Relaxed structures: SnSi5C6

In SnSi5C6, one C atom in 18 (site 1 of 6) was replaced by B, N or P. All runs used one cell of 36 atoms, in which the atoms and the lattice relaxed.

B substituting for C (site 1 of 6) in SnSi5C6 (P3m1), 1 in 18, spin-polarized, relaxed in PBE (GPAW):
{"group": "P31m", "cell": {"a": 5.523, "c": 15.784}, "sites": [["B", "1a", 0, 0, 0.9915], ["C", "1a", 0, 0, 0.5094], ["C", "2b", "1/3", "2/3", 0.5094], ["C", "2b", "1/3", "2/3", 0.9914], ["C", "3c", 0, 0.3325, 0.6691], ["C", "3c", 0, 0.3358, 0.1528], ["C", "3c", 0, 0.6635, 0.8287], ["C", "3c", 0, 0.6677, 0.3527], ["Si", "1a", 0, 0, 0.1143], ["Si", "1a", 0, 0, 0.6304], ["Si", "2b", "1/3", "2/3", 0.1123], ["Si", "2b", "1/3", "2/3", 0.6307], ["Si", "3c", 0, 0.3324, 0.7903], ["Si", "3c", 0, 0.6612, 0.9502], ["Si", "3c", 0, 0.667, 0.4708], ["Sn", "3c", 0, 0.3346, 0.2911]]}

N substituting for C (site 1 of 6) in SnSi5C6 (P3m1), 1 in 18, relaxed in PBE (GPAW):
{"group": "P31m", "cell": {"a": 5.507, "c": 15.614}, "sites": [["C", "1a", 0, 0, 0.5091], ["C", "2b", "1/3", "2/3", 0.5091], ["C", "2b", "1/3", "2/3", 0.9916], ["C", "3c", 0, 0.332, 0.1491], ["C", "3c", 0, 0.3338, 0.6705], ["C", "3c", 0, 0.6665, 0.3507], ["C", "3c", 0, 0.6689, 0.8315], ["N", "1a", 0, 0, 0.9917], ["Si", "1a", 0, 0, 0.1136], ["Si", "1a", 0, 0, 0.6309], ["Si", "2b", "1/3", "2/3", 0.1128], ["Si", "2b", "1/3", "2/3", 0.6306], ["Si", "3c", 0, 0.3335, 0.7916], ["Si", "3c", 0, 0.6617, 0.9511], ["Si", "3c", 0, 0.6665, 0.4696], ["Sn", "3c", 0, 0.3329, 0.2913]]}

P substituting for C (site 1 of 6) in SnSi5C6 (P3m1), 1 in 18, relaxed in PBE (GPAW):
{"group": "P31m", "cell": {"a": 5.572, "c": 15.809}, "sites": [["C", "1a", 0, 0, 0.5089], ["C", "2b", "1/3", "2/3", 0.5091], ["C", "2b", "1/3", "2/3", 0.9917], ["C", "3c", 0, 0.332, 0.668], ["C", "3c", 0, 0.3378, 0.1543], ["C", "3c", 0, 0.6618, 0.8267], ["C", "3c", 0, 0.6677, 0.3529], ["P", "1a", 0, 0, 0.9904], ["Si", "1a", 0, 0, 0.129], ["Si", "1a", 0, 0, 0.6289], ["Si", "2b", "1/3", "2/3", 0.1148], ["Si", "2b", "1/3", "2/3", 0.6294], ["Si", "3c", 0, 0.3314, 0.7877], ["Si", "3c", 0, 0.6242, 0.9453], ["Si", "3c", 0, 0.667, 0.4706], ["Sn", "3c", 0, 0.3351, 0.2954]]}
